Relaxed structures: NdMn6Ge6

In NdMn6Ge6, a fraction x of the Ge atoms was replaced by Si. Every composition used one cell of 13 atoms with 6 of these sites, and the atoms and the lattice relaxed.

NdMn6Ge6 (P6/mmm), spin-polarized, relaxed in PBE (VASP):
{"group": "P6/mmm", "cell": {"a": 5.194, "c": 8.192}, "sites": [["Ge", "2c", "1/3", "2/3", 0], ["Ge", "2d", "1/3", "2/3", 0.5], ["Ge", "2e", 0, 0, 0.3466], ["Mn", "6i", 0, 0.5, 0.2517], ["Nd", "1a", 0, 0, 0]]}
